Relaxed structures: C12H12N2Se2

In C12H12N2Se2 at 3 GPa, every Se atom was replaced by O or S. Each began in the structure of C12H12N2Se2, and the atoms and the lattice relaxed at 3 GPa within its symmetry.

C12H12N2Se2 (P-1), at 3 GPa, relaxed in LDA (SIESTA):
{"group": "P-1", "cell": {"a": 6.278, "b": 6.625, "c": 6.97, "alpha": 65.67, "beta": 67.13, "gamma": 89.36}, "sites": [["C", "2i", 0.031, 0.6774, 0.6388], ["C", "2i", 0.0677, 0.834, 0.2489], ["C", "2i", 0.0692, 0.2124, 0.5188], ["C", "2i", 0.2954, 0.7826, 0.1802], ["C", "2i", 0.3071, 0.1531, 0.4422], ["C", "2i", 0.3775, 0.6781, 0.3519], ["H", "2i", 0.0125, 0.0955, 0.8771], ["H", "2i", 0.3272, 0.0632, 0.3309], ["H", "2i", 0.3375, 0.0377, 0.5969], ["H", "2i", 0.4074, 0.8202, 0.9956], ["H", "2i", 0.4435, 0.3702, 0.6883], ["H", "2i", 0.4516, 0.3058, 0.3394], ["N", "2i", 0.2446, 0.6211, 0.5781], ["Se", "2i", 0.1497, 0.4007, 0.0407]]}

C12H12N2O2 (P-1), at 3 GPa, relaxed in HSE06+D3 (VASP):
{"group": "P-1", "cell": {"a": 5.965, "b": 6.374, "c": 6.453, "alpha": 91.05, "beta": 96.45, "gamma": 115.14}, "sites": [["C", "2i", 0.1077, 0.684, 0.3009], ["C", "2i", 0.1553, 0.8959, 0.2197], ["C", "2i", 0.3071, 0.628, 0.3672], ["C", "2i", 0.3985, 0.0546, 0.2232], ["C", "2i", 0.4026, 0.0057, 0.6877], ["C", "2i", 0.4699, 0.2815, 0.1344], ["H", "2i", 0.0047, 0.941, 0.166], ["H", "2i", 0.0796, 0.4481, 0.6997], ["H", "2i", 0.2649, 0.4538, 0.4135], ["H", "2i", 0.3086, 0.2956, 0.0519], ["H", "2i", 0.391, 0.691, 0.9705], ["H", "2i", 0.4435, 0.5771, 0.7438], ["N", "2i", 0.4576, 0.2248, 0.6201], ["O", "2i", 0.182, 0.8576, 0.6719]]}

C12H12N2O2 (P-1), at 3 GPa, relaxed in rVV10 (our DFT code):
{"group": "P-1", "cell": {"a": 5.949, "b": 6.384, "c": 6.475, "alpha": 90.86, "beta": 96.28, "gamma": 115.09}, "sites": [["C", "2i", 0.1041, 0.6803, 0.2975], ["C", "2i", 0.1528, 0.8939, 0.2163], ["C", "2i", 0.305, 0.6245, 0.3668], ["C", "2i", 0.3985, 0.0537, 0.2186], ["C", "2i", 0.4006, 0.0068, 0.6921], ["C", "2i", 0.4692, 0.2825, 0.1306], ["H", "2i", 0.0012, 0.9398, 0.1624], ["H", "2i", 0.0847, 0.452, 0.7027], ["H", "2i", 0.2627, 0.4498, 0.4154], ["H", "2i", 0.3058, 0.2971, 0.0492], ["H", "2i", 0.3899, 0.687, 0.9752], ["H", "2i", 0.4439, 0.5764, 0.7467], ["N", "2i", 0.4562, 0.2277, 0.6216], ["O", "2i", 0.1768, 0.8583, 0.677]]}

C12H12N2O2 (P-1), at 3 GPa, relaxed in r2SCAN+D3(BJ) (our DFT code):
{"group": "P-1", "cell": {"a": 5.92, "b": 6.375, "c": 6.399, "alpha": 90.85, "beta": 95.88, "gamma": 115.16}, "sites": [["C", "2i", 0.1074, 0.6814, 0.2995], ["C", "2i", 0.1542, 0.8937, 0.2175], ["C", "2i", 0.3093, 0.6276, 0.3678], ["C", "2i", 0.399, 0.0542, 0.2194], ["C", "2i", 0.3993, 0.0044, 0.6913], ["C", "2i", 0.4701, 0.2824, 0.1314], ["H", "2i", 0.0022, 0.9381, 0.1638], ["H", "2i", 0.0804, 0.4517, 0.6995], ["H", "2i", 0.268, 0.4537, 0.4161], ["H", "2i", 0.3081, 0.2972, 0.0495], ["H", "2i", 0.3878, 0.6866, 0.9741], ["H", "2i", 0.4443, 0.5783, 0.745], ["N", "2i", 0.4534, 0.2239, 0.6212], ["O", "2i", 0.1778, 0.8553, 0.6769]]}

C12H12N2O2 (P-1), at 3 GPa, relaxed in LDA (SIESTA):
{"group": "P-1", "cell": {"a": 5.968, "b": 6.097, "c": 6.222, "alpha": 93.26, "beta": 98.0, "gamma": 114.55}, "sites": [["C", "2i", 0.0899, 0.6793, 0.3028], ["C", "2i", 0.1433, 0.8987, 0.2139], ["C", "2i", 0.2853, 0.6062, 0.3643], ["C", "2i", 0.3933, 0.0534, 0.2172], ["C", "2i", 0.4119, 0.0183, 0.6864], ["C", "2i", 0.4778, 0.2859, 0.1254], ["H", "2i", 0.0071, 0.041, 0.8376], ["H", "2i", 0.1053, 0.4539, 0.6945], ["H", "2i", 0.2374, 0.4175, 0.4083], ["H", "2i", 0.3211, 0.3011, 0.0145], ["H", "2i", 0.3639, 0.6908, 0.9632], ["H", "2i", 0.446, 0.5546, 0.7408], ["N", "2i", 0.4731, 0.2473, 0.6197], ["O", "2i", 0.1856, 0.8673, 0.6638]]}

C12H12N2S2 (P-1), at 3 GPa, relaxed in LDA (SIESTA):
{"group": "P-1", "cell": {"a": 6.304, "b": 6.556, "c": 6.798, "alpha": 65.25, "beta": 66.68, "gamma": 88.92}, "sites": [["C", "2i", 0.036, 0.6725, 0.6506], ["C", "2i", 0.0523, 0.8304, 0.2568], ["C", "2i", 0.0755, 0.2202, 0.5017], ["C", "2i", 0.2826, 0.7862, 0.1735], ["C", "2i", 0.3172, 0.1728, 0.4072], ["C", "2i", 0.3758, 0.6825, 0.3411], ["H", "2i", 0.0377, 0.1027, 0.8639], ["H", "2i", 0.3271, 0.0585, 0.3188], ["H", "2i", 0.3721, 0.0865, 0.5563], ["H", "2i", 0.3875, 0.8263, 0.9815], ["H", "2i", 0.4441, 0.3641, 0.7097], ["H", "2i", 0.4496, 0.3344, 0.2708], ["N", "2i", 0.252, 0.6214, 0.5767], ["S", "2i", 0.1248, 0.4072, 0.0435]]}
